Al2CuSn (P4mm)

Al2CuSn was built from In2CuSn (Pm; itself made from In by substitution) by replacing In by Al.

Method
VASP relaxed the cell in PBEsol, with PBE PAW potentials (Al, Cu, Sn_d), a 500 eV cutoff, Gaussian smearing of 0.1 eV. A copy was also relaxed with the machine-learned potential PET-MAD-S 1.6.

Computing times, on virtual CPUs of a shared server
Method | k-points | One run
PBEsol (VASP) | 11×11×4 | not given
r2SCAN (GPAW) | 11×11×4 | 2.5 min on 2 CPUs
PET-MAD-S 1.6 | n/a | under 1 s on 1 CPU
One run is the wall time to compute the 4-atom cell from scratch, at fixed geometry with those k-points, plus any analysis of its bands, orbitals and charges, which differs between methods.

The density of states is a broadened average over interpolated bands, and can be 20% or more from the value at the Fermi level itself. In a related crystal, the mean Fermi velocity still moved on a denser k-mesh. The Fermi velocity is from interpolated bands, which at times puts it 10 to 20% too low.

Structure
The crystal is tetragonal (P4mm). Its primitive cell in JSON:
{"lattice_angstrom": [[2.9924, 0.0, 0.0533], [0.0, 2.9929, 0.0], [-0.1375, 0.0, 7.7224]], "species": ["Cu", "Al", "Al", "Sn"], "fractional": [[0.5, 0.5, 0.2186], [0.0, 0.0, 0.029], [0.5, 0.5, 0.783], [0.0, 0.0, 0.4694]]}

Properties
Property | Method and value
Formation energy (eV/atom) | PBEsol gives 0.047, PET-MAD-S 1.6 gives 0.122
Volume per atom (Å³) | PBEsol gives 17.30, PET-MAD-S 1.6 gives 17.20
Density of states at E_F (states/eV per atom) | PBEsol gives 0.33
Mean Fermi velocity (10⁵ m/s) | PBEsol gives 8.9

It has no band gap in PBEsol.

Stability
At 0 K, PET-MAD-S 1.6 finds a vibration that is very soft or unstable. In PBEsol it is unstable against its elements.